Relaxed structures: WMo3S5Se3

In WMo3S5Se3, one Se atom in 6 (next to 3 Mo) was replaced by Cl, As or Bi. All runs used one cell of 24 atoms, in which the atoms and the lattice relaxed.

Cl substituting for Se (next to 3 Mo) in WMo3S5Se3 (Pm), 1 in 6, spin-polarized, relaxed in PBE+D3(BJ):
24
Lattice="5.5257 -3.1919 0.0174 -5.5257 -3.1919 -0.0174 -0.0441 -3.1919 -12.3635" pbc="T T T"
Se 1.779 -7.98 -11.007
Se 1.779 -4.787 -11.007
S -0.975 -6.384 -10.823
S 4.55 -6.384 -10.806
Mo 0.863 -6.384 -9.277
W -1.907 -4.788 -9.291
W 3.618 -4.788 -9.273
Mo 0.863 -3.192 -9.277
S -3.745 -4.787 -7.758
S 1.781 -4.789 -7.741
Se -0.989 -6.384 -7.554
Se -0.99 -3.192 -7.556
Cl 0.939 -6.384 -4.752
Se 0.947 -3.192 -4.764
S -1.821 -4.781 -4.614
S 3.704 -4.795 -4.597
Mo -0.938 -6.384 -3.057
Mo -3.637 -4.787 -3.059
Mo -0.922 -3.192 -3.053
Mo 1.889 -4.788 -3.042
S -1.83 -4.805 -1.493
S -4.604 -3.192 -1.543
S 0.949 -3.192 -1.526
S -1.83 -1.578 -1.493

As substituting for Se (next to 3 Mo) in WMo3S5Se3 (Pm), 1 in 6, relaxed in PBE+D3(BJ):
24
Lattice="5.5473 -3.2079 0.0259 -5.5473 -3.2079 -0.0259 -0.0644 -3.2079 -12.1642" pbc="T T T"
Se 1.768 -8.021 -10.835
Se 1.768 -4.81 -10.835
S -1.002 -6.416 -10.652
S 4.548 -6.416 -10.621
Mo 0.845 -6.416 -9.115
W -1.938 -4.813 -9.124
W 3.61 -4.81 -9.098
Mo 0.847 -3.208 -9.107
S -3.788 -4.804 -7.61
S 1.76 -4.82 -7.585
Se -1.008 -6.416 -7.396
Se -1.02 -3.208 -7.401
As 0.951 -6.416 -4.73
Se 0.959 -3.208 -4.714
S -1.827 -4.815 -4.557
S 3.72 -4.809 -4.531
Mo -0.922 -6.416 -3.019
Mo -3.664 -4.81 -3.028
Mo 1.883 -4.813 -3.002
Mo -0.922 -3.208 -3.033
S -1.823 -4.798 -1.475
S -4.615 -3.208 -1.525
S 0.919 -3.208 -1.5
S -1.823 -1.618 -1.475

Bi substituting for Se (next to 3 Mo) in WMo3S5Se3 (Pm), 1 in 6, spin-polarized, relaxed in PBE+D3(BJ):
24
Lattice="5.5372 -3.2037 0.0598 -5.5372 -3.2037 -0.0598 -0.1388 -3.2037 -12.6036" pbc="T T T"
Se 1.679 -8.007 -11.237
Se 1.679 -4.808 -11.237
S -1.083 -6.407 -11.068
S 4.451 -6.407 -11.016
W -2.026 -4.802 -9.552
Mo 0.747 -6.407 -9.512
W 3.512 -4.809 -9.492
Mo 0.742 -3.204 -9.524
S -3.88 -4.815 -8.048
S 1.657 -4.796 -7.989
Se -1.135 -6.407 -7.805
Se -1.121 -3.204 -7.798
Bi 0.996 -6.407 -5.176
Se 0.971 -3.204 -4.723
S -1.789 -4.802 -4.571
S 3.749 -4.809 -4.511
Mo -0.894 -6.407 -3.003
Mo -3.637 -4.802 -3.029
Mo 1.9 -4.809 -2.97
Mo -0.9 -3.204 -3.025
S -1.815 -4.803 -1.469
S -4.592 -3.204 -1.545
S 0.939 -3.204 -1.476
S -1.815 -1.605 -1.469
